Relaxed structures: Cd2V2O7

Films of Cd2V2O7 with (110) faces were cut to different thicknesses. Each has the bulk's composition, and bare surfaces. Indices refer to the conventional cell of the ordered crystal (C2/m). The in-plane lattice was held at the bulk's, and all atoms relaxed.

The (110) surface of Cd2V2O7 (C2/m), 5.4 Å film, relaxed in PBEsol (VASP):
11
Lattice="5.0135 -0.0001 0 -0.7856 5.6642 0 0 0 17.3298" pbc="T T F"
O 4.181 1.071 6.496
O 0.976 3.334 6.486
Cd 2.393 4.895 7.086
V -0.1 2.348 7.352
O 3.744 3.391 8.073
O 0.785 1.574 8.665
O 2.055 5.422 9.257
V 1.671 0.801 9.978
Cd 3.406 3.918 10.244
O 2.403 2.078 10.834
O -0.19 5.479 10.844

The (110) surface of Cd2V2O7 (C2/m), 10.9 Å film, relaxed in PBEsol (VASP):
22
Lattice="5.0135 -0.0001 0 -0.7856 5.6642 0 0 0 22.7708" pbc="T T F"
O 0.932 3.394 6.412
O 4.246 1.068 6.623
Cd 2.414 4.878 7.077
V -0.056 2.417 7.381
O 3.772 3.42 8.132
O 0.988 1.792 8.664
O 1.76 5.175 9.178
V 1.607 0.728 9.919
Cd 3.272 3.788 10.316
O 0.288 0.025 10.727
O 2.541 1.719 10.94
O -0.185 3.004 11.83
O 2.068 4.698 12.044
Cd 4.098 0.935 12.454
V 0.75 3.995 12.852
O -0.189 5.212 13.593
O 1.368 2.931 14.107
O 3.598 1.302 14.638
V 2.412 2.306 15.39
Cd 4.17 5.509 15.694
O 3.124 3.655 16.148
O 1.424 1.329 16.359

The (110) surface of Cd2V2O7 (C2/m), 16.3 Å film, relaxed in PBEsol (VASP):
33
Lattice="5.0135 -0.0001 0 -0.7856 5.6642 0 0 0 28.212" pbc="T T F"
O 0.93 3.389 6.413
O 4.232 1.076 6.61
Cd 2.409 4.881 7.061
V -0.067 2.417 7.378
O 3.765 3.428 8.128
O 0.958 1.779 8.668
O 1.745 5.192 9.151
V 1.598 0.726 9.921
Cd 3.269 3.801 10.315
O 0.268 0.026 10.728
O 2.53 1.758 10.908
O -0.22 3.017 11.945
O 1.971 4.789 11.932
Cd 4.072 0.936 12.442
V 0.742 4.078 12.866
O -0.221 5.253 13.643
O 1.571 3.149 14.106
O 3.362 1.045 14.569
V 2.4 2.219 15.346
Cd 4.083 5.361 15.77
O 1.171 1.508 16.28
O 3.362 3.28 16.267
O 0.612 4.539 17.304
O 3.66 0.607 17.484
Cd -0.127 2.496 17.897
V 1.544 5.571 18.291
O 1.397 1.106 19.061
O 2.183 4.518 19.543
O 4.39 2.869 20.084
V 3.209 3.88 20.834
Cd 0.733 1.416 21.151
O 3.923 5.222 21.602
O 2.212 2.908 21.799
